Relaxed structures: W

Films of W with (111) faces were cut to different thicknesses. Each has the bulk's composition, and bare surfaces. The in-plane lattice was held at the bulk's, and all atoms relaxed.

The (111) surface of W (Im-3m), 4.6 Å film, relaxed in PBEsol (Quantum ESPRESSO):
5
Lattice="4.4594 0 0 -2.2297 3.8619 0 0 0 16.6447" pbc="T T F"
W 0 2.575 6.752
W 2.23 1.287 7.465
W 0 0 8.322
W 0 2.575 9.179
W 2.23 1.287 9.893

The (111) surface of W (Im-3m), 5.5 Å film, relaxed in PBEsol (Quantum ESPRESSO):
6
Lattice="4.4594 0 0 -2.2297 3.8619 0 0 0 17.5559" pbc="T T F"
W 0 2.575 6.831
W 2.23 1.287 7.512
W 0 0 8.18
W 0 2.575 9.376
W 2.23 1.287 10.044
W 0 0 10.725

The (111) surface of W (Im-3m), 6.4 Å film, relaxed in PBEsol (Quantum ESPRESSO):
7
Lattice="4.4594 0 0 -2.2297 3.8619 0 0 0 18.467" pbc="T T F"
W 0 2.575 6.704
W 2.23 1.287 7.496
W 0 0 8.261
W 0 2.575 9.234
W 2.23 1.287 10.206
W 0 0 10.971
W 0 2.575 11.763
